Relaxed structures: GeSi2N4

One point defect at a time was put into GeSi2N4: N vacancy (site 4 of 8); Ge vacancy (site 2 of 2). The perfect cell has 28 atoms. Its lattice was held, and the atoms relaxed.

A neutral N vacancy (site 4 of 8) in GeSi2N4 (Pm), 28-atom cell, spin-polarized, relaxed in PBEsol (VASP):
27
Lattice="0 -5.9324 0 7.768 0 0.0303 -3.8577 2.9662 6.7096" pbc="T T T"
N 5.391 -2.969 0.127
N 5.391 0.003 0.127
Ge 5.311 -4.449 1.169
Ge 5.343 -1.483 1.153
Si 2.237 -1.483 1.41
Si 2.234 -4.449 1.57
N 1.372 -2.95 1.969
N 1.372 -0.016 1.969
N 3.838 -4.449 2.249
N 3.823 -1.483 2.162
N -1.013 -4.449 2.304
N -1.016 -1.483 2.312
Si -0.202 -2.966 2.767
Si -0.202 0 2.767
Ge 4.123 -1.483 4.007
Ge 4.14 1.483 4.051
N -0.002 -2.97 4.507
N -0.002 0.004 4.507
N 4.993 -2.966 4.656
N 2.399 -1.483 4.65
N 4.993 -0.001 4.656
N 2.396 1.483 4.654
Si 1.617 -2.963 5.115
Si 1.617 -0.003 5.115
Si -1.345 -2.96 5.646
Si -1.345 -0.007 5.646
N -1.348 -1.483 6.563
